Relaxed structures: CuAlS2

In CuAlS2, every Al atom was replaced by Ga or In. Each began in the structure of CuAlS2, and the atoms and the lattice relaxed within its symmetry.

CuAlS2 (P-4m2), relaxed in LDA (ABINIT):
{"group": "P-4m2", "cell": {"a": 3.669, "c": 5.198}, "sites": [["Al", "1c", 0.5, 0.5, 0.5], ["Cu", "1a", 0, 0, 0], ["S", "2g", 0, 0.5, 0.2466]]}

CuAlS2 (P-4m2), relaxed in OFR2 (VASP):
{"group": "P-4m2", "cell": {"a": 3.698, "c": 5.292}, "sites": [["Al", "1c", 0.5, 0.5, 0.5], ["Cu", "1a", 0, 0, 0], ["S", "2g", 0, 0.5, 0.2507]]}

CuGaS2 (P-4m2), relaxed in LDA (ABINIT):
{"group": "P-4m2", "cell": {"a": 3.671, "c": 5.248}, "sites": [["Cu", "1a", 0, 0, 0], ["Ga", "1c", 0.5, 0.5, 0.5], ["S", "2g", 0, 0.5, 0.2413]]}

CuGaS2 (P-4m2), relaxed in OFR2 (VASP):
{"group": "P-4m2", "cell": {"a": 3.703, "c": 5.336}, "sites": [["Cu", "1a", 0, 0, 0], ["Ga", "1c", 0.5, 0.5, 0.5], ["S", "2g", 0, 0.5, 0.245]]}

CuInS2 (P-4m2), relaxed in OFR2 (VASP):
{"group": "P-4m2", "cell": {"a": 3.918, "c": 5.455}, "sites": [["Cu", "1a", 0, 0, 0], ["In", "1c", 0.5, 0.5, 0.5], ["S", "2g", 0, 0.5, 0.2197]]}

CuGaS2 (P-4m2), held on the lattice of CuAlS2, relaxed in r2SCAN (VASP):
{"group": "P-4m2", "cell": {"a": 3.707, "c": 5.322}, "sites": [["Cu", "1a", 0, 0, 0], ["Ga", "1c", 0.5, 0.5, 0.5], ["S", "2g", 0, 0.5, 0.246]]}

CuGaS2 (P-4m2), held on the lattice of CuAlS2, relaxed in PBEsol (VASP):
{"group": "P-4m2", "cell": {"a": 3.7, "c": 5.272}, "sites": [["Cu", "1a", 0, 0, 0], ["Ga", "1c", 0.5, 0.5, 0.5], ["S", "2g", 0, 0.5, 0.2428]]}

CuGaS2 (P-4m2), held on the lattice of CuAlS2, relaxed in LDA (ABINIT):
{"group": "P-4m2", "cell": {"a": 3.669, "c": 5.198}, "sites": [["Cu", "1a", 0, 0, 0], ["Ga", "1c", 0.5, 0.5, 0.5], ["S", "2g", 0, 0.5, 0.2409]]}

CuGaS2 (P-4m2), held on the lattice of CuAlS2, relaxed in OFR2 (VASP):
{"group": "P-4m2", "cell": {"a": 3.698, "c": 5.292}, "sites": [["Cu", "1a", 0, 0, 0], ["Ga", "1c", 0.5, 0.5, 0.5], ["S", "2g", 0, 0.5, 0.2445]]}
